Relaxed structures: Zr3TiO8

In Zr3TiO8, every Ti atom was replaced by Si, Ge, Nb or Hf. Each began in the structure of Zr3TiO8, and the atoms and the lattice relaxed within its symmetry.

Zr3TiO8 (Pmm2), unstable to distortion according to a learned potential, relaxed in PBEsol (VASP):
{"group": "Pmm2", "cell": {"a": 3.536, "b": 7.079, "c": 5.181}, "sites": [["O", "1c", 0.5, 0, 0.1618], ["O", "1c", 0.5, 0, 0.6824], ["O", "1d", 0.5, 0.5, 0.209], ["O", "1d", 0.5, 0.5, 0.7102], ["O", "2g", 0, 0.2387, 0.815], ["O", "2g", 0, 0.2475, 0.3034], ["Ti", "1a", 0, 0, 0.992], ["Zr", "1b", 0, 0.5, 0.0072], ["Zr", "2h", 0.5, 0.2493, 0.5003]]}

Zr3SiO8 (Pmm2), unstable to distortion according to a learned potential, relaxed in PBEsol (VASP):
{"group": "Pmm2", "cell": {"a": 3.465, "b": 7.002, "c": 5.333}, "sites": [["O", "1c", 0.5, 0, 0.1157], ["O", "1c", 0.5, 0, 0.6291], ["O", "1d", 0.5, 0.5, 0.2133], ["O", "1d", 0.5, 0.5, 0.7265], ["O", "2g", 0, 0.217, 0.8387], ["O", "2g", 0, 0.2561, 0.3125], ["Si", "1a", 0, 0, 0.9874], ["Zr", "1b", 0, 0.5, 0.0182], ["Zr", "2h", 0.5, 0.2543, 0.5037]]}

Zr3NbO8 (Pmm2), relaxed in PBEsol (VASP):
{"group": "Pmm2", "cell": {"a": 3.576, "b": 7.143, "c": 5.125}, "sites": [["Nb", "1a", 0, 0, 0.0007], ["O", "1c", 0.5, 0, 0.1875], ["O", "1c", 0.5, 0, 0.7038], ["O", "1d", 0.5, 0.5, 0.2081], ["O", "1d", 0.5, 0.5, 0.7073], ["O", "2g", 0, 0.2456, 0.7994], ["O", "2g", 0, 0.2474, 0.2946], ["Zr", "1b", 0, 0.5, 0.0027], ["Zr", "2h", 0.5, 0.2496, 0.5009]]}

Zr3SiO8 (Pmm2), held on the lattice of Zr3TiO8, relaxed in PBEsol (VASP):
{"group": "Pmm2", "cell": {"a": 3.536, "b": 7.079, "c": 5.181}, "sites": [["O", "1c", 0.5, 0, 0.1248], ["O", "1c", 0.5, 0, 0.6361], ["O", "1d", 0.5, 0.5, 0.2129], ["O", "1d", 0.5, 0.5, 0.7255], ["O", "2g", 0, 0.2162, 0.8348], ["O", "2g", 0, 0.2623, 0.3136], ["Si", "1a", 0, 0, 0.9807], ["Zr", "1b", 0, 0.5, 0.0198], ["Zr", "2h", 0.5, 0.2528, 0.5017]]}
